Relaxed structures: K5Cl3Br2

In K5Cl3Br2, every K atom was replaced by Na, Rb or Cs. Each began in the structure of K5Cl3Br2, and the atoms and the lattice relaxed within its symmetry.

K5Cl3Br2 (Immm), relaxed in PBEsol (VASP):
{"group": "Immm", "cell": {"a": 4.493, "b": 6.387, "c": 22.559}, "sites": [["Br", "4j", 0, 0.5, 0.1997], ["Cl", "2d", 0, 0.5, 0], ["Cl", "4j", 0, 0.5, 0.4032], ["K", "2a", 0, 0, 0], ["K", "4i", 0, 0, 0.1945], ["K", "4i", 0, 0, 0.4042]]}

Rb5Cl3Br2 (Immm), held on the lattice of K5Cl3Br2, relaxed in PBEsol (VASP):
{"group": "Immm", "cell": {"a": 4.493, "b": 6.387, "c": 22.558}, "sites": [["Br", "4j", 0, 0.5, 0.201], ["Cl", "2d", 0, 0.5, 0], ["Cl", "4j", 0, 0.5, 0.4033], ["Rb", "2a", 0, 0, 0], ["Rb", "4i", 0, 0, 0.194], ["Rb", "4i", 0, 0, 0.4035]]}
